Crystal record: CsRb3Cd4O2S4 (P1)

CsRb3Cd4O2S4 was modelled from Cs2Cd2OSe2 (C2/m) by replacing 75% of the Cs by Rb in an ordered pattern, then replacing Se by S.

Structure relaxed by r2SCAN in the program VASP. Also run on that structure: G0W0@r2SCAN (VASP).

Computing times, on virtual CPUs of a shared Intel Xeon server
Method | k-points | One run
r2SCAN (VASP) | 5×4×4 | 4 min on 16 CPUs
HSE06 (VASP) | 3×2×2 | 6.6 min on 16 CPUs
G0W0@r2SCAN (VASP) | 2×2×2 | 28 min on 16 CPUs
evGW@r2SCAN (VASP) | 2×2×1 | 37 min on 16 CPUs
One run is the wall time to compute the 14-atom cell from scratch, at fixed geometry with those k-points, plus any analysis of its bands, orbitals and charges, which differs between methods. Semilocal runs correct the energies, forces and stresses of HSE06 (VASP) for a coarse k-mesh, and a single run's time leaves them out.

The G0W0@r2SCAN gap is rough, as its basis and k-mesh aren't fully converged. The formation energy's elemental references include the S8 molecule.

Property | Method and value
Band gap (eV) | r2SCAN gives 2.08, G0W0@r2SCAN gives 2.83
Formation energy (eV/atom) | r2SCAN gives −1.186
Volume per atom (Å³) | r2SCAN gives 26.08
Harmonic-mean electron mass (m_e) | r2SCAN gives 0.275

In r2SCAN the gap is direct; the valence edge is mainly O p and S p; the conduction edge is mainly Cd s and S s. evGW@r2SCAN tends to overestimate gaps. The self-consistent evGW@r2SCAN in the program VASP gives a band gap of 3.23 eV.

At 0 K, the machine-learned potential SevenNet-l3i5 finds no imaginary vibration in a supercell of 28 atoms.

The crystal is triclinic, P1 (No. 1), with a = 6.871 Å, b = 7.396 Å, c = 8.388 Å, α = 106.4°, β = 107.8°, γ = 103.4°. Its sites are O (0.005, 0.008, 0.009), (0.004, 0.007, 0.497); S (0.643, 0.253, 0.725), (0.641, 0.257, 0.223), (0.356, 0.741, 0.273), (0.358, 0.742, 0.776); Cd (0.286, 0.923, 0.052), (0.286, 0.922, 0.552), (0.714, 0.077, 0.949), (0.714, 0.077, 0.446); Rb (0.201, 0.305, 0.876), (0.199, 0.305, 0.376), (0.802, 0.697, 0.125); Cs (0.790, 0.686, 0.620).